Crystal record: BaSrGa8 (C2/m)

The starting structure is that of SrAl4 (I4/mmm), with half of the Sr replaced by Ba and Al replaced by Ga in one ordered arrangement.

GPAW relaxed the cell in PBE, with GPAW's PBE PAW data sets, plane waves to 450 eV, Gaussian smearing of 0.1 eV. A copy was also relaxed with the machine-learned potential PET-MAD-S 1.6.

Computing times, on virtual CPUs of a shared server
Method | k-points | One run
PBE (GPAW) | 8×8×4 | 3.7 min on 6 CPUs
SCAN (GPAW) | 8×8×4 | 13 min on 8 CPUs
PET-MAD-S 1.6 | n/a | under 1 s on 1 CPU
One run is the wall time to compute the 10-atom cell from scratch, at fixed geometry with those k-points, plus any analysis of its bands, orbitals and charges, which differs between methods.

The density of states is a broadened average over interpolated bands, and can be 20% or more from the value at the Fermi level itself.

The crystal is monoclinic (C2/m). Its primitive cell in fractional coordinates:
a, b, c = 6.315, 6.315, 9.03 Å; α, β, γ = 110.85°, 110.85°, 43.08°
Ga 0.7548 0.7548 0.1226
Ga 0.2497 0.2497 0.37
Ga 0.384 0.384 0.1877
Ga 0.6233 0.6233 0.3076
Ga 0.7503 0.7503 0.63
Ga 0.2452 0.2452 0.8774
Ga 0.3767 0.3767 0.6924
Ga 0.616 0.616 0.8123
Sr 0 0 0
Ba 0 0 0.5

At 0 K, PET-MAD-S 1.6 finds no imaginary vibration in a supercell of 40 atoms.

Property | Method and value
Formation energy (eV/atom) | PBE gives −0.425, PET-MAD-S 1.6 gives −0.506
Volume per atom (Å³) | PBE gives 22.73, PET-MAD-S 1.6 gives 21.56
Bulk modulus (GPa) | PET-MAD-S 1.6 gives 50
Density of states at E_F (states/eV per atom) | PBE gives 0.25

It has no band gap in PBE, and the states at the Fermi level are mainly Ga p and Ga s.